Relaxed structures: ScAl5N6

One point defect at a time was put into ScAl5N6: N vacancy (site 2 of 3); Sc vacancy; H interstitial. The perfect cell has 48 atoms. Its lattice was held, and the atoms relaxed.

ScAl5N6 (P-4m2), relaxed in vdW-DF3-opt2 (Quantum ESPRESSO):
{"group": "P-4m2", "cell": {"a": 3.159, "c": 13.474}, "sites": [["Al", "1d", 0, 0, 0.5], ["Al", "2e", 0, 0, 0.1791], ["Al", "2f", 0.5, 0.5, 0.3398], ["N", "2g", 0, 0.5, 0.0985], ["N", "2g", 0, 0.5, 0.4199], ["N", "2g", 0, 0.5, 0.7403], ["Sc", "1b", 0.5, 0.5, 0]]}

A neutral N vacancy (site 2 of 3) in ScAl5N6 (P-4m2), 48-atom cell, spin-polarized, relaxed in r2SCAN (VASP):
{"group": "Imm2", "cell": {"a": 6.286, "b": 6.286, "c": 26.822}, "sites": [["Al", "4c", 0.2466, 0.5, 0.6706], ["Al", "4c", 0.2492, 0, 0.6701], ["Al", "4c", 0.2498, 0.5, 0.3299], ["Al", "4c", 0.2499, 0, 0.3301], ["Al", "4d", 0, 0.249, 0.5903], ["Al", "4d", 0, 0.2495, 0.2503], ["Al", "4d", 0, 0.2498, 0.9098], ["Al", "4d", 0, 0.2504, 0.4099], ["Al", "4d", 0, 0.2505, 0.7502], ["Al", "4d", 0, 0.2595, 0.0887], ["N", "2a", 0, 0, 0.2898], ["N", "2a", 0, 0, 0.4495], ["N", "2a", 0, 0, 0.6309], ["N", "2a", 0, 0, 0.7895], ["N", "2a", 0, 0, 0.9496], ["N", "2b", 0, 0.5, 0.1312], ["N", "2b", 0, 0.5, 0.2896], ["N", "2b", 0, 0.5, 0.4496], ["N", "2b", 0, 0.5, 0.6304], ["N", "2b", 0, 0.5, 0.7897], ["N", "2b", 0, 0.5, 0.9495], ["N", "8e", 0.2491, 0.2495, 0.2099], ["N", "8e", 0.2499, 0.2498, 0.8694], ["N", "8e", 0.2499, 0.2507, 0.5512], ["Sc", "4c", 0.2496, 0, 0.9999], ["Sc", "4c", 0.2498, 0, 0.4996]]}

A neutral Sc vacancy in ScAl5N6 (P-4m2), 48-atom cell, spin-polarized, relaxed in r2SCAN (VASP):
{"group": "I-4m2", "cell": {"a": 6.286, "c": 26.822}, "sites": [["Al", "4e", 0, 0, 0.08], ["Al", "4e", 0, 0, 0.4218], ["Al", "4f", 0, 0.5, 0.0773], ["Al", "4f", 0, 0.5, 0.5797], ["Al", "8g", 0.2489, 0.2489, 0], ["Al", "16j", 0.2429, 0.2531, 0.3421], ["N", "8i", 0, 0.2016, 0.6944], ["N", "8i", 0, 0.247, 0.0395], ["N", "8i", 0, 0.2515, 0.8799], ["N", "8i", 0, 0.252, 0.5392], ["N", "8i", 0, 0.2532, 0.3839], ["N", "8i", 0, 0.257, 0.1979], ["Sc", "2c", 0, 0.5, 0.25], ["Sc", "4e", 0, 0, 0.2448]]}

A neutral Sc vacancy in ScAl5N6 (P-4m2), 48-atom cell, spin-polarized, relaxed in PBEsol (Quantum ESPRESSO):
{"group": "I-4m2", "cell": {"a": 6.294, "c": 26.828}, "sites": [["Al", "4e", 0, 0, 0.17], ["Al", "4e", 0, 0, 0.3274], ["Al", "4f", 0, 0.5, 0.1696], ["Al", "4f", 0, 0.5, 0.6716], ["Al", "8h", 0.2487, 0.2513, 0.25], ["Al", "16j", 0.242, 0.247, 0.5917], ["N", "8i", 0, 0.2424, 0.4485], ["N", "8i", 0, 0.2467, 0.6337], ["N", "8i", 0, 0.2477, 0.7893], ["N", "8i", 0, 0.2481, 0.1293], ["N", "8i", 0, 0.2535, 0.2897], ["N", "8i", 0, 0.3035, 0.9448], ["Sc", "2b", 0, 0, 0.5], ["Sc", "4f", 0, 0.5, 0.0055]]}

A neutral H interstitial in ScAl5N6 (P-4m2), 48-atom cell, relaxed in r2SCAN (VASP):
49
Lattice="0 6.2857 0 -6.2857 0 0 3.1428 3.1428 13.4108" pbc="T T T"
N -3.078 1.557 1.367
N 0.061 1.557 1.354
N -0.01 4.7 1.387
N -3.269 4.7 1.513
H -4.278 4.7 1.775
Al 0.02 3.125 2.427
Al 0.02 6.275 2.427
Al -3.094 3.056 2.506
Al -3.094 6.344 2.506
N -4.693 3.12 3.519
N -1.531 3.117 3.531
N -4.693 6.28 3.519
N -1.531 6.282 3.531
Al -4.704 1.557 4.595
Al -1.536 1.557 4.606
Al -4.693 4.7 4.584
Al -1.542 4.7 4.582
N -3.122 1.557 5.648
N -3.119 4.7 5.642
N 0.023 4.7 5.65
N 0.023 1.557 5.665
Al -3.124 3.13 6.713
Al 0.017 3.132 6.721
Al -3.124 6.27 6.713
Al 0.017 6.268 6.721
N -1.556 3.13 7.779
N 1.59 3.128 7.773
N -1.556 6.27 7.779
N 1.59 6.272 7.773
Al -1.559 4.7 8.848
Al 1.584 4.7 8.833
Al -1.56 7.843 8.845
Al 1.584 7.843 8.838
N -3.141 4.7 9.896
N 0.021 4.7 9.896
N -3.136 7.843 9.903
N 0.015 7.843 9.903
Al -3.15 3.134 10.968
Al 0.017 3.133 10.972
Al -3.15 6.266 10.968
Al 0.017 6.267 10.972
N -1.567 3.17 12.007
N -1.567 6.23 12.007
N 1.578 3.131 12.057
N 1.578 6.269 12.057
Sc -1.67 7.843 13.207
Sc -1.513 4.7 13.405
Sc 1.635 4.7 13.405
Sc 1.498 7.843 13.374

A neutral H interstitial in ScAl5N6 (P-4m2), 48-atom cell, relaxed in PBEsol (Quantum ESPRESSO):
49
Lattice="0 6.2938 0 -6.2938 0 0 3.1469 3.1469 13.414" pbc="T T T"
N -3.085 1.559 1.334
N 0.054 1.559 1.325
N -0.005 4.706 1.349
N -3.291 4.706 1.471
H -4.307 4.706 1.799
Al 0.019 3.124 2.404
Al 0.019 6.288 2.404
Al -3.096 3.054 2.48
Al -3.096 6.358 2.48
N -4.698 3.126 3.499
N -1.532 3.124 3.514
N -4.698 6.286 3.499
N -1.532 6.288 3.514
Al -4.708 1.559 4.584
Al -1.537 1.559 4.596
Al -4.698 4.706 4.575
Al -1.543 4.706 4.575
N -3.125 1.559 5.642
N -3.121 4.706 5.637
N 0.025 4.706 5.645
N 0.025 1.559 5.659
Al -3.126 3.134 6.714
Al 0.019 3.136 6.721
Al -3.126 6.278 6.714
Al 0.019 6.276 6.721
N -1.557 3.135 7.787
N 1.594 3.133 7.779
N -1.557 6.277 7.787
N 1.594 6.279 7.779
Al 1.588 4.706 8.844
Al 1.588 7.853 8.845
Al -1.56 4.706 8.86
Al -1.561 7.853 8.853
N -3.144 4.706 9.919
N 0.024 4.706 9.919
N -3.139 7.853 9.917
N 0.016 7.853 9.916
Al -3.152 3.134 10.992
Al 0.018 3.133 10.993
Al -3.152 6.278 10.992
Al 0.018 6.279 10.993
N -1.567 3.163 12.043
N -1.567 6.249 12.043
N 1.581 3.116 12.096
N 1.581 6.296 12.096
Sc -1.671 7.853 13.235
Sc -1.52 4.706 13.405
Sc 1.633 4.706 13.406
Sc 1.495 7.853 13.397

A neutral H interstitial in ScAl5N6 (P-4m2), 48-atom cell, relaxed in vdW-DF3-opt2 (Quantum ESPRESSO):
49
Lattice="0 6.3186 0 -6.3186 0 0 3.1593 3.1593 13.4742" pbc="T T T"
N -3.098 1.565 1.342
N 0.054 1.565 1.331
N -0.011 4.725 1.356
N -3.298 4.725 1.484
H -4.304 4.725 1.797
Al 0.02 3.138 2.413
Al 0.02 6.312 2.413
Al -3.106 3.067 2.492
Al -3.106 6.382 2.492
N -4.716 3.138 3.516
N -1.537 3.135 3.532
N -4.716 6.311 3.516
N -1.537 6.314 3.532
Al -4.727 1.565 4.605
Al -1.542 1.565 4.618
Al -4.717 4.725 4.596
Al -1.548 4.725 4.595
N -3.137 1.565 5.668
N 0.025 1.565 5.686
N -3.134 4.725 5.663
N 0.025 4.725 5.671
Al -3.139 3.147 6.744
Al -3.139 6.303 6.744
Al 0.019 3.149 6.752
Al 0.019 6.3 6.752
N -1.563 3.147 7.821
N 1.599 3.146 7.815
N -1.563 6.302 7.821
N 1.599 6.303 7.815
Al -1.567 4.725 8.899
Al 1.594 4.725 8.884
Al -1.568 7.884 8.893
Al 1.593 7.884 8.886
N -3.157 4.725 9.963
N 0.022 4.725 9.962
N -3.152 7.884 9.963
N 0.015 7.884 9.961
Al -3.166 3.148 11.042
Al 0.016 3.146 11.043
Al -3.166 6.302 11.042
Al 0.016 6.303 11.043
N 1.585 3.132 12.147
N -1.575 3.177 12.096
N -1.575 6.272 12.096
N 1.585 6.317 12.147
Sc -1.68 7.884 13.293
Sc -1.526 4.725 13.466
Sc 1.639 4.725 13.467
Sc 1.5 7.884 13.45
